Monoclinic TiNi2Pt2 from first principles

This crystal was derived from TaNi4 (I4/m) by replacing Ta by Ti, then replacing 50% of the Ni by Pt in an ordered pattern.

r2SCAN: meta-GGA DFT (our DFT code), gave the structure
HSE06: hybrid DFT (our DFT code), relaxed for itself
PBEsol: plane-wave DFT (our DFT code), relaxed for itself
SevenNet-l3i5: machine-learned potential, relaxed for itself

Computing times, on virtual CPUs of a shared AMD EPYC server
Method | k-points | One run
r2SCAN (our DFT code) | 11×11×11 | 2.1 min on 1 CPU
r2SCAN (VASP) | 11×11×11 | not given
PBEsol (our DFT code) | 11×11×11 | 77 s on 1 CPU
r2SCAN+rVV10 (our DFT code) | 11×11×11 | 80 s on 1 CPU
HSE06 (our DFT code) | 9×9×9 | 53 s on 6 CPUs
SevenNet-l3i5 | n/a | under 1 s on 1 CPU
One run is the wall time to compute the 5-atom cell from scratch, at fixed geometry with those k-points, plus any analysis of its bands, orbitals and charges, which differs between methods.

The properties listed below are for a state with no moment on Ni. HSE06 tends to make a metal's bands too wide and its moments too large, so a GGA is often nearer to measurement. The density of states is a broadened average over interpolated bands, and can be 20% or more from the value at the Fermi level itself.

data_TiNi2Pt2
_symmetry_space_group_name_H-M 'C2/m'
_symmetry_Int_Tables_number 12
_cell_length_a 8.403
_cell_length_b 3.777
_cell_length_c 5.947
_cell_angle_alpha 90
_cell_angle_beta 134.92
_cell_angle_gamma 90
loop_
_atom_site_label
_atom_site_fract_x
_atom_site_fract_y
_atom_site_fract_z
Ni1 0.1929 0 0.7948
Pt1 0.5872 0 0.3811
Ti1 0 0 0

Property | Method and value
Formation energy (eV/atom) | r2SCAN gives −0.527, HSE06 gives −0.514, PBEsol gives −0.531, SevenNet-l3i5 gives −0.591
Volume per atom (Å³) | r2SCAN gives 13.37, HSE06 gives 13.29, PBEsol gives 13.16, SevenNet-l3i5 gives 13.74
Bulk modulus (GPa) | HSE06 gives 229, PBEsol gives 238, SevenNet-l3i5 gives 213
Density of states within 0.4 eV of E_F (states/eV per atom) | r2SCAN gives 1.17, HSE06 gives 0.75, PBEsol gives 1.21
Shear modulus (GPa) | HSE06 gives 70, PBEsol gives 81, SevenNet-l3i5 gives 55
Debye temperature from elasticity (K) | HSE06 gives 318, PBEsol gives 341, SevenNet-l3i5 gives 285

It has no band gap in r2SCAN, and the states at the Fermi level are mainly Ni d and Pt d. It has none in HSE06 either.

At 0 K, r2SCAN finds no imaginary vibration at the zone centre. Its r2SCAN energy of mixing from TiNi4 and TiPt4 in the I4/m structure is −70 meV/atom.